Orthorhombic MgSn5O6 from first principles

The starting structure is that of SnO (P4/nmm), with 1/6 of the Sn replaced by Mg in one ordered arrangement.

Method
VASP relaxed the cell in PBE+D3(BJ), with PBE PAW potentials (O, Mg, Sn_d), a 520 eV cutoff, Gaussian smearing of 0.02 eV. That geometry also served for the hybrid HSE06@PBE (GPAW). A copy was also relaxed with the machine-learned potential SevenNet-l3i5+D3(BJ).

Computing times, on virtual CPUs of a shared server
Method | k-points | One run
PBE+D3(BJ) (VASP) | 7×2×5 | not given
HSE06@PBE (GPAW) | 4×1×3 | 2.3 min on 4 CPUs
SevenNet-l3i5+D3(BJ) | n/a | under 1 s on 1 CPU
One run is the wall time to compute the 12-atom cell from scratch, at fixed geometry with those k-points, plus any analysis of its bands, orbitals and charges, which differs between methods.

The HSE06@PBE k-mesh misses a band edge, which was reached by a step of 0.42 eV along the PBE+D3(BJ) bands.

Structure
data_MgSn5O6
_symmetry_space_group_name_H-M 'Pmm2'
_symmetry_Int_Tables_number 25
_cell_length_a 3.811
_cell_length_b 11.612
_cell_length_c 4.721
_cell_angle_alpha 90
_cell_angle_beta 90
_cell_angle_gamma 90
loop_
_atom_site_label
_atom_site_fract_x
_atom_site_fract_y
_atom_site_fract_z
O1 0.5 0.1667 0.0089
O2 0 0.3315 0.0146
O3 0 0 0.0146
O4 0.5 0.5 0.9985
Mg1 0 0.5 0.1185
Sn1 0 0.1672 0.2581
Sn2 0.5 0.3306 0.7699
Sn3 0.5 0 0.7656

Properties
Property | Method and value
Band gap (eV) | PBE+D3(BJ) gives 0.18, HSE06@PBE gives 0.64
Formation energy (eV/atom) | PBE+D3(BJ) gives −1.514, SevenNet-l3i5+D3(BJ) gives −1.510
Volume per atom (Å³) | PBE+D3(BJ) gives 17.41, SevenNet-l3i5+D3(BJ) gives 17.51
Bulk modulus (GPa) | PBE+D3(BJ) gives 37, SevenNet-l3i5+D3(BJ) gives 36

Stability
At 0 K, PBE+D3(BJ) finds no imaginary vibration at the zone centre.